Relaxed structures from a DFT study of interstitial Na in Al2O3 (R-3c)

They can include metastable forms, forms that only their symmetry keeps from distorting, and reference structures, such as a clean host or a free molecule. Many lattices were held, and may come from another functional.

A supercell with the defect (32 Al, 1 Na and 48 O atoms, charge +1), relaxed in r2SCAN:
81
Lattice="-4.7539 -8.2341 0 -9.5079 0 0 -4.7539 -2.7447 -8.6536" pbc="T T T"
Al -14.265 -8.246 -8.43
Al -11.872 -4.113 -8.43
Al -7.14 -4.108 -8.43
Al -9.508 -8.234 -8.282
O -13.347 -9.6 -7.567
O -15.906 -8.354 -7.573
O -13.509 -6.747 -7.644
O -10.958 -5.48 -7.574
O -6.221 -5.511 -7.644
O -13.547 -4.207 -7.643
O -8.771 -4.226 -7.566
O -11.16 -2.64 -7.567
O -6.414 -2.631 -7.574
O -8.581 -9.614 -7.535
O -11.166 -8.346 -7.534
O -8.777 -6.74 -7.535
Al -7.122 -6.875 -6.733
Al -11.877 -6.848 -6.733
Al -9.508 -2.745 -6.737
Al -4.77 -2.745 -6.733
Al -14.262 -5.489 -6.53
Al -16.643 -9.618 -6.242
Al -11.893 -9.597 -6.242
Al -9.496 -5.487 -6.241
O -15.159 -6.886 -5.487
O -12.604 -5.57 -5.487
O -5.515 -4.015 -5.488
O -15.001 -9.736 -5.409
O -10.237 -9.721 -5.401
O -12.623 -8.105 -5.394
O -7.857 -8.125 -5.401
O -10.429 -6.859 -5.401
O -7.838 -5.603 -5.393
O -10.216 -4.008 -5.409
O -12.817 -2.763 -5.393
O -8.061 -2.726 -5.408
Al -14.274 -8.278 -4.583
Al -9.508 -8.234 -4.567
Al -11.841 -4.106 -4.583
Al -7.163 -4.085 -4.583
Na -4.754 -5.489 -4.327
Al -11.853 -6.894 -4.071
Al -7.175 -6.873 -4.071
Al -9.508 -2.744 -4.087
Al -4.741 -2.7 -4.07
O -6.199 -8.216 -3.261
O -11.178 -5.376 -3.26
O -8.587 -4.119 -3.253
O -11.159 -2.854 -3.252
O -6.393 -2.874 -3.26
O -8.778 -1.258 -3.253
O -10.955 -8.252 -3.245
O -13.501 -6.963 -3.165
O -8.8 -6.971 -3.245
O -6.413 -5.409 -3.167
O -3.857 -4.093 -3.166
O -4.015 -1.242 -3.245
Al -9.52 -5.491 -2.412
Al -7.123 -1.381 -2.412
Al -2.373 -1.361 -2.412
Al -4.754 -5.49 -2.124
Al -14.246 -8.234 -1.921
Al -9.508 -8.234 -1.916
Al -11.893 -4.103 -1.921
Al -7.139 -4.131 -1.921
O -12.602 -8.348 -1.08
O -7.856 -8.339 -1.087
O -10.245 -6.753 -1.088
O -8.058 -5.499 -1.08
O -10.239 -4.239 -1.119
O -7.85 -2.632 -1.119
O -3.11 -2.624 -1.08
O -10.435 -1.365 -1.119
O -5.669 -1.379 -1.087
O -5.469 -6.772 -1.01
O -12.795 -5.467 -1.01
O -5.506 -4.231 -1.009
Al -9.508 -2.745 -0.372
Al -11.876 -6.871 -0.224
Al -7.144 -6.865 -0.224
Al -4.75 -2.732 -0.224

A supercell with the defect (64 Al, 1 Na and 96 O atoms, charge +1), relaxed in r2SCAN:
161
Lattice="9.5079 -5.4894 -4.3268 0 10.9788 -4.3268 9.5079 5.4894 4.3268" pbc="T T T"
O 10.43 6.861 -7.567
Al 9.498 5.503 -6.742
Al 9.508 2.745 -6.528
Al 7.129 6.872 -6.258
Al 11.885 6.859 -6.248
O 8.608 1.347 -5.486
O 11.169 2.665 -5.486
O 8.747 4.223 -5.486
O 11.151 0.126 -5.398
O 6.418 2.631 -5.398
O 6.204 5.504 -5.414
O 10.954 5.477 -5.398
O 4.027 6.749 -5.405
O 13.53 6.746 -5.403
O 8.781 6.751 -5.407
O 6.404 8.349 -5.411
O 11.156 8.342 -5.409
O 15.899 8.35 -5.412
O 13.341 9.605 -5.406
Al 9.499 -0.048 -4.579
Al 7.094 4.149 -4.579
Al 11.931 4.134 -4.579
Al 4.758 8.236 -4.571
Al 9.508 8.246 -4.568
Al 14.257 8.234 -4.566
Na 9.508 2.745 -4.327
Al 9.507 -2.757 -4.085
Al 11.922 1.341 -4.074
Al 7.085 1.356 -4.074
Al 4.744 5.496 -4.085
Al 9.517 5.538 -4.074
Al 14.272 5.495 -4.085
Al 2.391 9.615 -4.104
Al 7.129 9.603 -4.087
Al 11.888 9.604 -4.082
Al 16.625 9.615 -4.104
O 5.485 -1.256 -3.25
O 8.061 0.013 -3.255
O 12.597 2.858 -3.255
O 7.865 5.364 -3.255
O 3.303 8.236 -3.259
O 8.054 8.229 -3.25
O 17.547 8.214 -3.313
O 0.716 9.517 -3.313
O 17.363 11.094 -3.259
O 7.86 -2.852 -3.245
O 12.612 -2.859 -3.242
O 10.235 -1.261 -3.247
O 12.812 -0.015 -3.24
O 5.466 1.264 -3.24
O 10.269 1.266 -3.168
O 7.847 2.825 -3.168
O 3.103 2.859 -3.242
O 5.675 4.118 -3.247
O 10.408 4.143 -3.168
O 15.179 4.116 -3.245
O 3.104 5.378 -3.24
O 12.614 5.378 -3.247
O 5.484 6.971 -3.245
O 10.246 6.986 -3.24
O 14.99 6.975 -3.241
O 12.809 8.235 -3.242
O 5.484 9.494 -3.248
O 10.235 9.494 -3.249
O 14.995 9.494 -3.238
O 3.102 11.087 -3.238
O 7.85 11.082 -3.242
O 12.619 11.087 -3.242
O 5.669 12.348 -3.242
O 10.437 12.342 -3.218
Al 7.13 -1.369 -2.405
Al 11.887 -1.382 -2.396
Al 4.744 2.748 -2.396
Al 14.259 2.743 -2.405
Al 16.632 6.847 -2.415
Al 2.393 6.864 -2.415
Al 7.134 6.861 -2.405
Al 11.892 6.869 -2.396
Al 4.753 10.975 -2.405
Al 9.502 10.962 -2.408
Al 14.266 10.98 -2.405
Al 9.508 2.745 -2.126
Al 4.755 0.004 -1.922
Al 9.518 -0.013 -1.912
Al 14.258 -0.001 -1.922
Al 2.374 4.118 -1.921
Al 7.114 4.115 -1.912
Al 11.891 4.133 -1.912
Al 16.631 4.11 -1.931
Al 4.763 8.231 -1.931
Al 9.511 8.231 -1.922
Al 14.264 8.236 -1.921
Al 7.113 12.348 -1.919
Al 11.896 12.338 -1.919
O 3.839 -1.369 -1.085
O 8.586 -1.371 -1.086
O 1.658 -0.103 -1.085
O 6.406 -0.107 -1.088
O 11.161 -0.115 -1.068
O 15.905 -0.107 -1.085
O 4.024 1.485 -1.079
O 13.529 1.485 -1.088
O 18.288 1.486 -1.078
O 6.205 2.743 -1.068
O 15.715 2.744 -1.085
O 1.453 2.75 -1.077
O 4.023 4.009 -1.082
O 13.533 4.005 -1.086
O 18.278 3.993 -1.087
O 6.404 5.601 -1.086
O 11.158 5.606 -1.068
O 15.91 5.602 -1.08
O 3.833 6.861 -1.08
O 8.588 6.857 -1.088
O 13.344 6.863 -1.082
O 6.405 8.121 -1.085
O 11.158 8.124 -1.079
O 4.042 9.716 -1.087
O 8.78 9.711 -1.085
O 13.539 9.718 -1.077
O 6.208 10.979 -1.078
O 10.966 10.967 -1.085
O 8.776 12.228 -1.108
O 11.169 13.838 -1.109
O 8.791 1.462 -1.014
O 10.977 2.766 -1.014
O 8.755 4.007 -1.014
Al 9.508 13.724 -0.368
Al 2.379 1.377 -0.239
Al 7.117 1.364 -0.223
Al 11.899 1.364 -0.223
Al 16.636 1.376 -0.244
Al 4.764 5.483 -0.241
Al 9.508 5.506 -0.223
Al 14.251 5.484 -0.241
Al 7.13 9.602 -0.245
Al 11.887 9.603 -0.239
Al 4.75 2.744 0.245
Al 14.266 2.745 0.24
Al 7.128 6.866 0.239
Al 11.886 6.866 0.245
Al 9.508 10.963 0.223
Al 9.508 2.745 0.368
O 10.26 12.462 1.014
O 15.183 1.374 1.079
O 7.846 2.631 1.109
O 12.624 2.63 1.085
O 5.481 4.23 1.078
O 10.24 4.241 1.108
O 8.049 5.502 1.085
O 12.807 5.49 1.078
O 5.476 6.751 1.077
O 10.236 6.758 1.085
O 7.857 8.345 1.079
O 10.427 9.611 1.088
O 7.858 10.862 1.068
Al 7.119 4.131 1.919
Al 11.903 4.121 1.919
Al 9.505 8.237 1.922
Al 9.514 5.507 2.408
O 8.578 4.127 3.218

A supercell with the defect (32 Al, 1 Na and 48 O atoms, charge +1), relaxed in HSE06:
81
Lattice="-4.7509 -8.2288 0 -9.5018 0 0 -4.7509 -2.7429 -8.6486" pbc="T T T"
Al -14.257 -8.241 -8.424
Al -11.865 -4.11 -8.424
Al -7.136 -4.104 -8.424
Al -9.502 -8.228 -8.272
O -13.338 -9.593 -7.562
O -15.896 -8.349 -7.57
O -13.501 -6.742 -7.642
O -10.95 -5.476 -7.57
O -6.217 -5.508 -7.642
O -13.539 -4.203 -7.641
O -8.766 -4.223 -7.561
O -11.153 -2.638 -7.562
O -6.411 -2.628 -7.57
O -8.576 -9.607 -7.529
O -11.159 -8.34 -7.528
O -8.771 -6.735 -7.529
Al -7.117 -6.871 -6.73
Al -11.87 -6.842 -6.73
Al -9.502 -2.743 -6.735
Al -4.768 -2.743 -6.729
Al -14.253 -5.485 -6.53
Al -16.633 -9.612 -6.237
Al -11.885 -9.59 -6.236
Al -9.49 -5.484 -6.236
O -15.15 -6.884 -5.487
O -12.593 -5.565 -5.487
O -5.514 -4.011 -5.488
O -14.992 -9.731 -5.405
O -10.231 -9.714 -5.397
O -12.616 -8.099 -5.39
O -7.852 -8.119 -5.398
O -10.423 -6.855 -5.397
O -7.832 -5.6 -5.389
O -10.209 -4.005 -5.406
O -12.81 -2.761 -5.389
O -8.056 -2.723 -5.405
Al -14.266 -8.274 -4.582
Al -9.502 -8.229 -4.565
Al -11.832 -4.103 -4.582
Al -7.159 -4.081 -4.582
Na -4.751 -5.485 -4.324
Al -11.845 -6.89 -4.067
Al -7.172 -6.868 -4.067
Al -9.502 -2.742 -4.083
Al -4.738 -2.697 -4.066
O -6.194 -8.21 -3.26
O -11.172 -5.371 -3.259
O -8.581 -4.116 -3.251
O -11.152 -2.852 -3.251
O -6.388 -2.872 -3.259
O -8.773 -1.257 -3.251
O -10.948 -8.247 -3.243
O -13.49 -6.96 -3.161
O -8.796 -6.966 -3.243
O -6.411 -5.406 -3.162
O -3.854 -4.087 -3.162
O -4.012 -1.24 -3.243
Al -9.514 -5.487 -2.412
Al -7.119 -1.381 -2.412
Al -2.371 -1.359 -2.412
Al -4.751 -5.486 -2.119
Al -14.236 -8.228 -1.919
Al -9.502 -8.228 -1.914
Al -11.887 -4.1 -1.919
Al -7.134 -4.129 -1.919
O -12.593 -8.343 -1.079
O -7.851 -8.333 -1.087
O -10.239 -6.748 -1.087
O -8.054 -5.495 -1.079
O -10.233 -4.236 -1.119
O -7.845 -2.631 -1.12
O -3.108 -2.621 -1.079
O -10.428 -1.364 -1.119
O -5.666 -1.378 -1.087
O -5.465 -6.767 -1.008
O -12.787 -5.463 -1.007
O -5.504 -4.229 -1.007
Al -9.502 -2.743 -0.376
Al -11.868 -6.867 -0.224
Al -7.139 -6.86 -0.225
Al -4.748 -2.73 -0.224

A supercell with the defect (32 Al, 1 Na and 48 O atoms, charge +1), relaxed in PBEsol:
81
Lattice="-4.7727 -8.2666 0 -9.5455 0 0 -4.7727 -2.7555 -8.6721" pbc="T T T"
Al -14.323 -8.279 -8.445
Al -11.919 -4.13 -8.445
Al -7.169 -4.123 -8.445
Al -9.546 -8.266 -8.291
O -13.561 -6.772 -7.666
O -6.246 -5.535 -7.666
O -13.603 -4.222 -7.665
O -8.612 -9.652 -7.55
O -13.398 -9.637 -7.582
O -15.969 -8.39 -7.589
O -8.813 -6.762 -7.55
O -10.999 -5.5 -7.59
O -8.806 -4.243 -7.581
O -11.205 -2.649 -7.582
O -6.442 -2.639 -7.589
O -11.213 -8.381 -7.549
Al -11.924 -6.874 -6.751
Al -7.151 -6.903 -6.751
Al -9.546 -2.755 -6.755
Al -4.79 -2.756 -6.75
Al -14.319 -5.51 -6.549
Al -16.709 -9.656 -6.251
Al -11.941 -9.635 -6.251
Al -9.534 -5.508 -6.251
O -15.22 -6.914 -5.503
O -12.652 -5.592 -5.502
O -5.539 -4.03 -5.504
O -15.06 -9.777 -5.419
O -10.277 -9.761 -5.413
O -7.887 -8.155 -5.413
O -12.673 -8.134 -5.405
O -10.473 -6.886 -5.413
O -7.867 -5.627 -5.405
O -10.255 -4.022 -5.42
O -12.871 -2.774 -5.404
O -8.095 -2.736 -5.419
Al -14.331 -8.31 -4.596
Al -9.546 -8.266 -4.58
Al -11.888 -4.122 -4.595
Al -7.191 -4.101 -4.595
Na -4.773 -5.511 -4.336
Al -11.901 -6.92 -4.077
Al -7.203 -6.899 -4.077
Al -9.546 -2.755 -4.092
Al -4.76 -2.711 -4.076
O -10.996 -8.285 -3.253
O -6.221 -8.247 -3.268
O -8.837 -6.999 -3.253
O -11.225 -5.394 -3.267
O -8.619 -4.135 -3.259
O -11.204 -2.866 -3.259
O -6.418 -2.887 -3.267
O -8.814 -1.26 -3.259
O -4.032 -1.244 -3.253
O -13.553 -6.992 -3.168
O -6.44 -5.429 -3.17
O -3.871 -4.107 -3.169
Al -9.558 -5.513 -2.421
Al -7.151 -1.386 -2.421
Al -2.383 -1.366 -2.421
Al -4.773 -5.511 -2.123
Al -14.302 -8.266 -1.922
Al -9.546 -8.266 -1.917
Al -11.941 -4.119 -1.922
Al -7.167 -4.147 -1.921
O -12.649 -8.382 -1.083
O -7.886 -8.373 -1.09
O -10.285 -6.778 -1.091
O -8.093 -5.521 -1.083
O -10.279 -4.259 -1.122
O -7.879 -2.64 -1.123
O -3.122 -2.632 -1.083
O -10.48 -1.369 -1.122
O -5.693 -1.384 -1.09
O -5.488 -6.8 -1.007
O -12.846 -5.486 -1.006
O -5.53 -4.25 -1.006
Al -9.546 -2.756 -0.381
Al -11.923 -6.899 -0.227
Al -7.173 -6.892 -0.227
Al -4.769 -2.742 -0.227
